Relaxed structures: NaMnCl3

Biaxial strain was applied to NaMnCl3 in the (11-20) plane. Positive strain is tensile. The atoms and the rest of the lattice relaxed, so that the only stress is the imposed one.

NaMnCl3 (R-3), -3% biaxial strain in the (11-20) plane, spin-polarized, relaxed in HSE06:
{"group": "P-1", "cell": {"a": 6.523, "b": 6.53, "c": 7.108, "alpha": 63.9, "beta": 63.18, "gamma": 62.89}, "sites": [["Cl", "2i", 0.0718, 0.7156, 0.7664], ["Cl", "2i", 0.2837, 0.5477, 0.2374], ["Cl", "2i", 0.4561, 0.0601, 0.7649], ["Mn", "2i", 0.3373, 0.3391, 0.9765], ["Na", "2i", 0.1414, 0.1506, 0.5673]]}

NaMnCl3 (R-3), -3% biaxial strain in the (11-20) plane, spin-polarized, relaxed in PBEsol:
{"group": "P-1", "cell": {"a": 6.42, "b": 6.433, "c": 7.009, "alpha": 64.08, "beta": 63.16, "gamma": 63.02}, "sites": [["Cl", "2i", 0.0749, 0.711, 0.7664], ["Cl", "2i", 0.2875, 0.546, 0.2373], ["Cl", "2i", 0.4586, 0.0606, 0.7653], ["Mn", "2i", 0.3361, 0.3378, 0.979], ["Na", "2i", 0.1401, 0.1507, 0.5686]]}

NaMnCl3 (R-3), -3% biaxial strain in the (11-20) plane, spin-polarized, relaxed in r2SCAN:
{"group": "P-1", "cell": {"a": 6.471, "b": 6.483, "c": 7.049, "alpha": 63.91, "beta": 63.16, "gamma": 62.96}, "sites": [["Cl", "2i", 0.0737, 0.7168, 0.7652], ["Cl", "2i", 0.2821, 0.5497, 0.2386], ["Cl", "2i", 0.4547, 0.0607, 0.7637], ["Mn", "2i", 0.337, 0.3387, 0.9768], ["Na", "2i", 0.1422, 0.152, 0.5632]]}

NaMnCl3 (R-3), -1.5% biaxial strain in the (11-20) plane, spin-polarized, relaxed in HSE06:
{"group": "P-1", "cell": {"a": 6.575, "b": 6.577, "c": 7.218, "alpha": 63.49, "beta": 63.15, "gamma": 61.42}, "sites": [["Cl", "2i", 0.0688, 0.7152, 0.7674], ["Cl", "2i", 0.2843, 0.5486, 0.2343], ["Cl", "2i", 0.4535, 0.0631, 0.7666], ["Mn", "2i", 0.3389, 0.3399, 0.9776], ["Na", "2i", 0.1438, 0.1481, 0.5653]]}

NaMnCl3 (R-3), -1.5% biaxial strain in the (11-20) plane, spin-polarized, relaxed in PBEsol:
{"group": "P-1", "cell": {"a": 6.472, "b": 6.476, "c": 7.117, "alpha": 63.62, "beta": 63.16, "gamma": 61.49}, "sites": [["Cl", "2i", 0.0711, 0.7112, 0.7675], ["Cl", "2i", 0.2878, 0.5472, 0.234], ["Cl", "2i", 0.4555, 0.0642, 0.767], ["Mn", "2i", 0.3379, 0.3389, 0.9799], ["Na", "2i", 0.1432, 0.1482, 0.5657]]}

NaMnCl3 (R-3), -1.5% biaxial strain in the (11-20) plane, spin-polarized, relaxed in r2SCAN:
{"group": "P-1", "cell": {"a": 6.524, "b": 6.527, "c": 7.158, "alpha": 63.49, "beta": 63.13, "gamma": 61.45}, "sites": [["Cl", "2i", 0.0704, 0.7168, 0.7661], ["Cl", "2i", 0.2825, 0.5506, 0.2355], ["Cl", "2i", 0.4519, 0.064, 0.7654], ["Mn", "2i", 0.3387, 0.3396, 0.978], ["Na", "2i", 0.145, 0.1496, 0.5607]]}

NaMnCl3 (R-3), +1.5% biaxial strain in the (11-20) plane, spin-polarized, relaxed in HSE06:
{"group": "P-1", "cell": {"a": 6.543, "b": 6.681, "c": 7.38, "alpha": 90.86, "beta": 115.99, "gamma": 119.31}, "sites": [["Cl", "2i", 0.1612, 0.7133, 0.2294], ["Cl", "2i", 0.2216, 0.9354, 0.7713], ["Cl", "2i", 0.4842, 0.5474, 0.7698], ["Mn", "2i", 0.3206, 0.6627, 0.9798], ["Na", "2i", 0.2944, 0.148, 0.4367]]}

NaMnCl3 (R-3), +1.5% biaxial strain in the (11-20) plane, spin-polarized, relaxed in PBEsol:
{"group": "P-1", "cell": {"a": 6.432, "b": 6.573, "c": 7.271, "alpha": 90.92, "beta": 115.84, "gamma": 119.29}, "sites": [["Cl", "2i", 0.1586, 0.71, 0.2289], ["Cl", "2i", 0.2236, 0.934, 0.7718], ["Cl", "2i", 0.4822, 0.5462, 0.7705], ["Mn", "2i", 0.322, 0.6636, 0.9817], ["Na", "2i", 0.2952, 0.1483, 0.4378]]}

NaMnCl3 (R-3), +1.5% biaxial strain in the (11-20) plane, spin-polarized, relaxed in r2SCAN:
{"group": "P-1", "cell": {"a": 6.489, "b": 6.628, "c": 7.316, "alpha": 63.64, "beta": 64.03, "gamma": 60.7}, "sites": [["Cl", "2i", 0.0641, 0.4503, 0.7687], ["Cl", "2i", 0.2841, 0.9343, 0.23], ["Cl", "2i", 0.4456, 0.7153, 0.7693], ["Mn", "2i", 0.3421, 0.3372, 0.9799], ["Na", "2i", 0.1484, 0.1496, 0.5577]]}

NaMnCl3 (R-3), +3% biaxial strain in the (11-20) plane, spin-polarized, relaxed in HSE06:
{"group": "P-1", "cell": {"a": 6.463, "b": 6.736, "c": 7.435, "alpha": 91.67, "beta": 115.13, "gamma": 118.63}, "sites": [["Cl", "2i", 0.1572, 0.712, 0.2273], ["Cl", "2i", 0.2238, 0.9366, 0.7741], ["Cl", "2i", 0.4851, 0.5458, 0.7712], ["Mn", "2i", 0.3219, 0.6656, 0.9808], ["Na", "2i", 0.2977, 0.1509, 0.4366]]}

NaMnCl3 (R-3), +3% biaxial strain in the (11-20) plane, spin-polarized, relaxed in PBEsol:
{"group": "P-1", "cell": {"a": 6.346, "b": 6.625, "c": 7.319, "alpha": 91.8, "beta": 114.87, "gamma": 118.58}, "sites": [["Cl", "2i", 0.1538, 0.709, 0.2267], ["Cl", "2i", 0.2261, 0.9355, 0.7745], ["Cl", "2i", 0.4843, 0.545, 0.7722], ["Mn", "2i", 0.3233, 0.6667, 0.9826], ["Na", "2i", 0.2991, 0.1513, 0.4385]]}

NaMnCl3 (R-3), +3% biaxial strain in the (11-20) plane, spin-polarized, relaxed in r2SCAN:
{"group": "P-1", "cell": {"a": 6.406, "b": 6.682, "c": 7.369, "alpha": 91.71, "beta": 115.08, "gamma": 118.62}, "sites": [["Cl", "2i", 0.1565, 0.714, 0.2285], ["Cl", "2i", 0.2207, 0.9356, 0.7725], ["Cl", "2i", 0.4869, 0.5483, 0.7701], ["Mn", "2i", 0.322, 0.6658, 0.9807], ["Na", "2i", 0.3016, 0.1523, 0.4429]]}

NaMnCl3 (R-3), +3% biaxial strain in the (11-20) plane, other dimensions held, spin-polarized, relaxed in HSE06:
{"group": "P-1", "cell": {"a": 6.628, "b": 6.778, "c": 7.503, "alpha": 63.57, "beta": 63.79, "gamma": 60.73}, "sites": [["Cl", "2i", 0.0652, 0.7101, 0.7737], ["Cl", "2i", 0.2904, 0.5455, 0.2272], ["Cl", "2i", 0.4512, 0.0636, 0.7742], ["Mn", "2i", 0.3408, 0.3371, 0.9806], ["Na", "2i", 0.1395, 0.1468, 0.5687]]}

NaMnCl3 (R-3), +3% biaxial strain in the (11-20) plane, other dimensions held, spin-polarized, relaxed in PBEsol:
{"group": "P-1", "cell": {"a": 6.522, "b": 6.67, "c": 7.399, "alpha": 63.63, "beta": 63.85, "gamma": 60.73}, "sites": [["Cl", "2i", 0.0667, 0.707, 0.7746], ["Cl", "2i", 0.2934, 0.544, 0.2265], ["Cl", "2i", 0.4532, 0.0648, 0.7745], ["Mn", "2i", 0.3404, 0.3365, 0.9821], ["Na", "2i", 0.14, 0.1471, 0.5672]]}

NaMnCl3 (R-3), +3% biaxial strain in the (11-20) plane, other dimensions held, spin-polarized, relaxed in r2SCAN:
{"group": "P-1", "cell": {"a": 6.576, "b": 6.724, "c": 7.441, "alpha": 63.56, "beta": 63.78, "gamma": 60.73}, "sites": [["Cl", "2i", 0.0668, 0.7122, 0.7726], ["Cl", "2i", 0.288, 0.5473, 0.2286], ["Cl", "2i", 0.4499, 0.0645, 0.7726], ["Mn", "2i", 0.3409, 0.3371, 0.9804], ["Na", "2i", 0.142, 0.1486, 0.5622]]}
